Trigonal KSc2NbO6 from first principles

KSc2NbO6 was modelled from LiLa2NbO6 (R3) by replacing La by Lu, then replacing Li by K, then replacing Lu by Sc.

r2SCAN: meta-GGA DFT (our DFT code), gave the structure
HSE06: hybrid DFT (our DFT code), at the r2SCAN geometry
PBEsol: plane-wave DFT (our DFT code), relaxed for itself

Computing times, on virtual CPUs of a shared AMD EPYC server
Method | k-points | One run
r2SCAN (our DFT code) | 5×5×5 | 43 s on 1 CPU
PBEsol (our DFT code) | 5×5×5 | 30 s on 1 CPU
r2SCAN+D3(BJ) (our DFT code) | 5×5×5 | 69 s on 1 CPU
OFR2 (VASP) | 5×5×5 | not given
HSE06 (our DFT code) | 3×3×3 | 39 s on 1 CPU
DD-RSH-CAM (our DFT code) | 3×3×3 | 53 s on 1 CPU
HSE06+BSE (VASP) | 5×5×5 | not given
One run is the wall time to compute the 10-atom cell from scratch, at fixed geometry with those k-points, plus any analysis of its bands, orbitals and charges, which differs between methods. One run of DD-RSH-CAM (our DFT code) leaves out the run for its permittivity. The time of a method with +BSE in its name includes its semilocal bands and screening, but not the run whose gap it borrows.

Property | r2SCAN | HSE06 | PBEsol
Band gap (eV) | 3.91 | 5.06 | 3.49
Formation energy (eV/atom) | −3.222 | n/a | −3.025
Volume per atom (Å³) | 12.80 | n/a | 12.63
Mean static permittivity | 17.2 | n/a | 18.1
Bulk modulus (GPa) | n/a | n/a | 134
Long-wavelength refractive index | 2.06 | n/a | 2.15

In r2SCAN the gap is nearly direct; the valence edge is mainly O p; the conduction edge is mainly Nb d and Sc d. The hybrid DD-RSH-CAM in our DFT code disagrees on the band gap, giving 6.48 eV. Excitons were added by the Bethe-Salpeter equation (HSE06+BSE, in VASP), on PBEsol bands moved rigidly to the gap of HSE06. In tests, such excitons' binding energies lay up to 35% above those of published calculations. The ions are held still. In a polar crystal their screening weakens the real binding, at times severalfold if it is well under 1 eV. The equation's k-mesh and limited bands can put its refractive index 5% off, or 10% near the absorption edge. HSE06's gap is often 1 to 3 eV too narrow in a wide-gap crystal, and about 1 eV in a thin film, which puts the excitons too low by as much, and an index up to 15% too high. In HSE06+BSE, the lowest direct exciton's binding energy is 0.90 eV, the lowest bright exciton's energy is 4.28 eV and the mean refractive index at 589 nm is 2.20. The binding energy counts from the smallest direct gap, and that exciton is dark or weak.

At 0 K, r2SCAN finds no imaginary vibration at the zone centre.

{"space_group": "R3 (No. 146, hexagonal axes)", "abc_angstrom": [5.481, 5.481, 14.762], "angles": [90, 90, 120], "sites": [["K", "3a", 0, 0, 0.0291], ["O", "9b", 0.0292, 0.5636, 0.0612], ["O", "9b", 0.0119, 0.3412, 0.2153], ["Nb", "3a", 0, 0, 0.4921], ["Sc", "3a", 0, 0, 0.7953], ["Sc", "3a", 0, 0, 0.2907]]}

K has 3 O at 2.52 Å; Sc has 6 O at 2.01 to 2.27 Å; Nb has 6 O at 1.96 to 2.06 Å.